Relaxed structures: ThCdNAs

In ThCdNAs, every Th atom was replaced by Zr, Hf or U. Each began in the structure of ThCdNAs, and the atoms and the lattice relaxed within its symmetry.

ThCdNAs (R-3m), relaxed in PBEsol (our DFT code):
{"group": "R-3m", "cell": {"a": 4.149, "c": 32.586}, "sites": [["As", "6c", 0, 0, 0.3933], ["Cd", "6c", 0, 0, 0.3045], ["N", "6c", 0, 0, 0.1937], ["Th", "6c", 0, 0, 0.1234]]}

ZrCdNAs (R-3m), unstable to distortion according to a learned potential, relaxed in r2SCAN (VASP):
{"group": "R-3m", "cell": {"a": 3.923, "c": 32.142}, "sites": [["As", "6c", 0, 0, 0.4012], ["Cd", "6c", 0, 0, 0.3042], ["N", "6c", 0, 0, 0.1932], ["Zr", "6c", 0, 0, 0.1288]]}

HfCdNAs (R-3m), unstable to distortion according to a learned potential, relaxed in r2SCAN (VASP):
{"group": "R-3m", "cell": {"a": 3.536, "c": 40.024}, "sites": [["As", "6c", 0, 0, 0.4119], ["Cd", "6c", 0, 0, 0.305], ["Hf", "6c", 0, 0, 0.1338], ["N", "6c", 0, 0, 0.1888]]}

UCdNAs (R-3m), spin-polarized, unstable to distortion according to a learned potential, relaxed in r2SCAN (VASP) (doubtful):
{"group": "R-3m", "cell": {"a": 3.944, "c": 34.712}, "sites": [["As", "6c", 0, 0, 0.4067], ["Cd", "6c", 0, 0, 0.303], ["N", "6c", 0, 0, 0.19], ["U", "6c", 0, 0, 0.127]]}

ZrCdNAs (R-3m), held on the lattice of ThCdNAs, relaxed in PBEsol (our DFT code):
{"group": "R-3m", "cell": {"a": 4.149, "c": 32.582}, "sites": [["As", "6c", 0, 0, 0.4007], ["Cd", "6c", 0, 0, 0.3005], ["N", "6c", 0, 0, 0.192], ["Zr", "6c", 0, 0, 0.1307]]}

ZrCdNAs (R-3m), held on the lattice of ThCdNAs, relaxed in r2SCAN (VASP):
{"group": "R-3m", "cell": {"a": 4.194, "c": 33.042}, "sites": [["As", "6c", 0, 0, 0.4015], ["Cd", "6c", 0, 0, 0.2974], ["N", "6c", 0, 0, 0.1912], ["Zr", "6c", 0, 0, 0.1309]]}
